Trigonal TaV2N3 from first principles

TaV2N3 was modelled from TaW2N3 (P31m; itself made from WN by substitution) by replacing W by V.

Our DFT code relaxed the cell in r2SCAN, with our DFT code's soft PAW datasets, plane waves to 500 eV, Gaussian smearing of 0.1 eV. A copy was also relaxed with the hybrid HSE06 (our DFT code) and PBEsol (our DFT code).

Computing times, on virtual CPUs of a shared Intel Xeon server
Method | k-points | One run
r2SCAN (our DFT code) | 7×7×5 | 77 s on 1 CPU
r2SCAN (VASP) | 7×7×5 | not given
PBEsol (our DFT code) | 7×7×5 | 73 s on 1 CPU
r2SCAN+SOC (our DFT code) | 7×7×5 | 3.8 min on 1 CPU
HSE06 (our DFT code) | 7×7×5 | 2.2 min on 6 CPUs
PBEsol+DMFT (w2dynamics) | 8×8×6 | not given
One run is the wall time to compute the 12-atom cell from scratch, at fixed geometry with those k-points, plus any analysis of its bands, orbitals and charges, which differs between methods. DMFT's k-points and times are for primitive cells, which can have fewer atoms, and one run covers its bands and all the iterations of its loop.

A machine-learned potential finds that this structure, once disturbed, distorts and gains at least 14 meV per atom. HSE06 tends to make a metal's bands too wide and its moments too large, so a GGA is often nearer to measurement. The density of states is a broadened average over interpolated bands, and can be 20% or more from the value at the Fermi level itself.

The crystal is trigonal, P31m (No. 157), with a = 5.287 Å, c = 5.636 Å. Its sites are N 3c (0, 0.6753, 0.036), 2b (1/3, 2/3, 0.497), 1a (0, 0, 0.512); Ta 2b (1/3, 2/3, 0.849); V 3c (0, 0.6714, 0.363), 1a (0, 0, 0.848).

Property | Method and value
Formation energy (eV/atom) | r2SCAN gives −0.935, HSE06 gives −0.812, PBEsol gives −0.911
Volume per atom (Å³) | r2SCAN gives 11.37, HSE06 gives 11.14, PBEsol gives 11.19
Bulk modulus (GPa) | PBEsol gives 250
Density of states within 0.4 eV of E_F (states/eV per atom) | r2SCAN gives 0.49, HSE06 gives 0.26, PBEsol gives 0.52
Shear modulus (GPa) | PBEsol gives 60
Debye temperature from elasticity (K) | PBEsol gives 412

It has no band gap in r2SCAN, and the states at the Fermi level are mainly V d. It has none in HSE06 either. VdW-DF2 in the program VASP disagrees on the density of states within 0.4 eV of E_F, giving 0.68 states/eV per atom. Dynamical mean-field theory (PBEsol+DMFT in w2dynamics; U = 5.8 eV and J = 0.64 eV on V d; a static U of 6 eV on N p) describes the paramagnet at 600 K. Such results depend on U and J, and some true Mott insulators stay metals. The paramagnet is a Fermi liquid. It has a mass enhancement of 1.3 and no large unscreened d moment.

At 0 K, PBEsol finds no imaginary vibration at the zone centre.